Relaxed structures: CrMnV2O8

Biaxial strain was applied to CrMnV2O8 in the (001) plane. Positive strain is tensile. Indices refer to the conventional cell of the ordered crystal (C2/m). The atoms and the rest of the lattice relaxed, so that the only stress is the imposed one.

CrMnV2O8 (C2/m), -1% biaxial strain in the (001) plane, spin-polarized, relaxed in LDA (VASP):
{"group": "C2/m", "cell": {"a": 7.982, "b": 5.452, "c": 6.028, "beta": 91.25}, "sites": [["Cr", "2a", 0, 0, 0], ["Mn", "2c", 0, 0, 0.5], ["O", "4i", 0.231, 0, 0.5293], ["O", "4i", 0.2344, 0, 0.9742], ["O", "8j", 0.0175, 0.2324, 0.2437], ["V", "4i", 0.1424, 0.5, 0.2438]]}

CrMnV2O8 (C2/m), -0.5% biaxial strain in the (001) plane, spin-polarized, relaxed in LDA (VASP):
{"group": "C2/m", "cell": {"a": 8.022, "b": 5.48, "c": 6.004, "beta": 91.26}, "sites": [["Cr", "2a", 0, 0, 0], ["Mn", "2c", 0, 0, 0.5], ["O", "4i", 0.2303, 0, 0.5295], ["O", "4i", 0.2335, 0, 0.9738], ["O", "8j", 0.0186, 0.2327, 0.2437], ["V", "4i", 0.1427, 0.5, 0.2438]]}

CrMnV2O8 (C2/m), +0.5% biaxial strain in the (001) plane, spin-polarized, relaxed in LDA (VASP):
{"group": "C2/m", "cell": {"a": 8.102, "b": 5.535, "c": 5.945, "beta": 91.21}, "sites": [["Cr", "2a", 0, 0, 0], ["Mn", "2c", 0, 0, 0.5], ["O", "4i", 0.2292, 0, 0.5292], ["O", "4i", 0.2319, 0, 0.9735], ["O", "8j", 0.0206, 0.2331, 0.2444], ["V", "4i", 0.1433, 0.5, 0.2442]]}

CrMnV2O8 (C2/m), +1% biaxial strain in the (001) plane, spin-polarized, relaxed in LDA (VASP):
{"group": "C2/m", "cell": {"a": 8.143, "b": 5.562, "c": 5.936, "beta": 91.3}, "sites": [["Cr", "2a", 0, 0, 0], ["Mn", "2c", 0, 0, 0.5], ["O", "4i", 0.2282, 0, 0.5301], ["O", "4i", 0.231, 0, 0.9728], ["O", "8j", 0.0219, 0.2336, 0.2437], ["V", "4i", 0.1438, 0.5, 0.2437]]}

CrMnV2O8 (C2/m), +1% biaxial strain in the (001) plane, other dimensions held, spin-polarized, relaxed in LDA (VASP):
{"group": "C2/m", "cell": {"a": 8.143, "b": 5.562, "c": 5.971, "beta": 91.24}, "sites": [["Cr", "2a", 0, 0, 0], ["Mn", "2c", 0, 0, 0.5], ["O", "4i", 0.2282, 0, 0.5314], ["O", "4i", 0.2308, 0, 0.9716], ["O", "8j", 0.0225, 0.2332, 0.2434], ["V", "4i", 0.1439, 0.5, 0.2438]]}
